Crystal record: TaBiTe8 (P422)

TaBiTe8 was modelled from TaNbTe8 (P422; itself made from NbTe4 by substitution) by replacing Nb by Bi.

The geometry is from PBE (VASP, 500 eV cutoff) under symmetry constraints. Values from the machine-learned potential PET-OMat-S follow a separate relaxation.

Computing times, on virtual CPUs of a shared server
Method | k-points | One run
PBE (VASP) | 5×5×5 | 2.2 min on 2 CPUs
r2SCAN (VASP) | 5×5×5 | 4.5 min on 2 CPUs
HSEsol (VASP) | 3×3×3 | 6.5 min on 6 CPUs
PET-OMat-S | n/a | under 1 s on 1 CPU
One run is the wall time to compute the 10-atom cell from scratch, at fixed geometry with those k-points, plus any analysis of its bands, orbitals and charges, which differs between methods.

A machine-learned potential finds that this structure, once disturbed, distorts and gains at least 10 meV per atom. The density of states is a broadened average over interpolated bands, and can be 20% or more from the value at the Fermi level itself. The orbitals' densities at the program's own Fermi level add up to more than the PBE density of states. Two such values in three are over 10% too low, and some by half.

{"space_group": "P422 (No. 89)", "abc_angstrom": [6.713, 6.713, 7.944], "angles": [90, 90, 90], "sites": [["Bi", "1a", 0, 0, 0], ["Te", "8p", 0.1307, 0.326, 0.2836], ["Ta", "1b", 0, 0, 0.5]]}

Property | Method and value
Formation energy (eV/atom) | PBE gives −0.088, PET-OMat-S gives −0.097
Volume per atom (Å³) | PBE gives 35.80, PET-OMat-S gives 35.03
Density of states at E_F (states/eV per atom) | PBE gives 0.21
Highest phonon at Γ (cm⁻¹) | PET-OMat-S gives 147

It has no band gap in PBE, and the states at the Fermi level are mainly Te p and Ta d.

At 0 K, local-orbital PBE in the program CP2K finds a vibration that is very soft or unstable.